Relaxed structures: Ti3SeS2

A uniaxial stress strained Ti3SeS2 along [0001]. Positive strain is tensile. The atoms and the rest of the lattice relaxed, so that the only stress is the imposed one.

Ti3SeS2 (P-6m2), -1% uniaxial strain along [0001], relaxed in PBE (VASP):
{"group": "P-6m2", "cell": {"a": 3.327, "c": 9.75}, "sites": [["S", "2g", 0, 0, 0.1625], ["Se", "1b", 0, 0, 0.5], ["Ti", "1e", "2/3", "1/3", 0], ["Ti", "2i", "2/3", "1/3", 0.3232]]}

Ti3SeS2 (P-6m2), -0.5% uniaxial strain along [0001], relaxed in PBE (VASP):
{"group": "P-6m2", "cell": {"a": 3.322, "c": 9.799}, "sites": [["S", "2g", 0, 0, 0.1625], ["Se", "1b", 0, 0, 0.5], ["Ti", "1e", "2/3", "1/3", 0], ["Ti", "2i", "2/3", "1/3", 0.3231]]}

Ti3SeS2 (P-6m2), +0.5% uniaxial strain along [0001], relaxed in PBE (VASP):
{"group": "P-6m2", "cell": {"a": 3.312, "c": 9.897}, "sites": [["S", "2g", 0, 0, 0.1624], ["Se", "1b", 0, 0, 0.5], ["Ti", "1e", "2/3", "1/3", 0], ["Ti", "2i", "2/3", "1/3", 0.323]]}

Ti3SeS2 (P-6m2), +1% uniaxial strain along [0001], relaxed in PBE (VASP):
{"group": "P-6m2", "cell": {"a": 3.307, "c": 9.947}, "sites": [["S", "2g", 0, 0, 0.1624], ["Se", "1b", 0, 0, 0.5], ["Ti", "1e", "2/3", "1/3", 0], ["Ti", "2i", "2/3", "1/3", 0.323]]}

Ti3SeS2 (P-6m2), +1% uniaxial strain along [0001], other dimensions held, relaxed in PBE (VASP):
{"group": "P-6m2", "cell": {"a": 3.317, "c": 9.947}, "sites": [["S", "2g", 0, 0, 0.1624], ["Se", "1b", 0, 0, 0.5], ["Ti", "1e", "2/3", "1/3", 0], ["Ti", "2i", "2/3", "1/3", 0.323]]}
